Relaxed structures: Al5PAs2Sb2

A uniaxial stress strained Al5PAs2Sb2 along [001]. Positive strain is tensile. Indices refer to the conventional cell of the ordered crystal (Cm). The atoms and the rest of the lattice relaxed, so that the only stress is the imposed one.

Al5PAs2Sb2 (Cm), -2.4% uniaxial strain along [001], relaxed in PBE:
{"group": "Cm", "cell": {"a": 13.733, "b": 4.181, "c": 9.944, "beta": 118.84}, "sites": [["Al", "2a", 0.1162, 0.5, 0.4226], ["Al", "2a", 0.2, 0, 0.8079], ["Al", "2a", 0.3, 0.5, 0.177], ["Al", "2a", 0.4025, 0, 0.6139], ["Al", "2a", 0.4815, 0.5, 0.9852], ["As", "2a", 0.0008, 0, 0.7508], ["As", "2a", 0.2079, 0, 0.5656], ["P", "2a", 0.2916, 0.5, 0.9336], ["Sb", "2a", 0.0963, 0.5, 0.145], ["Sb", "2a", 0.4031, 0, 0.3485]]}

Al5PAs2Sb2 (Cm), -1.2% uniaxial strain along [001], relaxed in PBE:
{"group": "Cm", "cell": {"a": 13.744, "b": 4.17, "c": 10.066, "beta": 119.18}, "sites": [["Al", "2a", 0.116, 0.5, 0.4217], ["Al", "2a", 0.2001, 0, 0.8072], ["Al", "2a", 0.3, 0.5, 0.1762], ["Al", "2a", 0.4024, 0, 0.6131], ["Al", "2a", 0.4818, 0.5, 0.9845], ["As", "2a", 0.0008, 0, 0.7516], ["As", "2a", 0.2078, 0, 0.5662], ["P", "2a", 0.2918, 0.5, 0.9345], ["Sb", "2a", 0.0965, 0.5, 0.146], ["Sb", "2a", 0.4028, 0, 0.3491]]}

Al5PAs2Sb2 (Cm), +1.2% uniaxial strain along [001], relaxed in PBE:
{"group": "Cm", "cell": {"a": 13.772, "b": 4.15, "c": 10.311, "beta": 119.87}, "sites": [["Al", "2a", 0.1155, 0.5, 0.4201], ["Al", "2a", 0.2003, 0, 0.8059], ["Al", "2a", 0.3, 0.5, 0.1747], ["Al", "2a", 0.4022, 0, 0.6118], ["Al", "2a", 0.4824, 0.5, 0.9834], ["As", "2a", 0.0008, 0, 0.7529], ["As", "2a", 0.2075, 0, 0.5672], ["P", "2a", 0.2923, 0.5, 0.9362], ["Sb", "2a", 0.0968, 0.5, 0.1476], ["Sb", "2a", 0.4022, 0, 0.3502]]}

Al5PAs2Sb2 (Cm), +2.4% uniaxial strain along [001], relaxed in PBE:
{"group": "Cm", "cell": {"a": 13.788, "b": 4.14, "c": 10.433, "beta": 120.21}, "sites": [["Al", "2a", 0.1153, 0.5, 0.4195], ["Al", "2a", 0.2003, 0, 0.8054], ["Al", "2a", 0.3, 0.5, 0.1741], ["Al", "2a", 0.4021, 0, 0.6112], ["Al", "2a", 0.4826, 0.5, 0.9829], ["As", "2a", 0.0008, 0, 0.7535], ["As", "2a", 0.2074, 0, 0.5676], ["P", "2a", 0.2925, 0.5, 0.9369], ["Sb", "2a", 0.097, 0.5, 0.1483], ["Sb", "2a", 0.4019, 0, 0.3506]]}

Al5PAs2Sb2 (Cm), +2.4% uniaxial strain along [001], other dimensions held, relaxed in PBE:
{"group": "Cm", "cell": {"a": 13.838, "b": 4.159, "c": 10.433, "beta": 120.13}, "sites": [["Al", "2a", 0.1153, 0.5, 0.4195], ["Al", "2a", 0.2004, 0, 0.8056], ["Al", "2a", 0.3, 0.5, 0.1744], ["Al", "2a", 0.4021, 0, 0.6114], ["Al", "2a", 0.4826, 0.5, 0.9832], ["As", "2a", 0.0008, 0, 0.7533], ["As", "2a", 0.2075, 0, 0.5674], ["P", "2a", 0.2925, 0.5, 0.9369], ["Sb", "2a", 0.0969, 0.5, 0.1479], ["Sb", "2a", 0.402, 0, 0.3504]]}
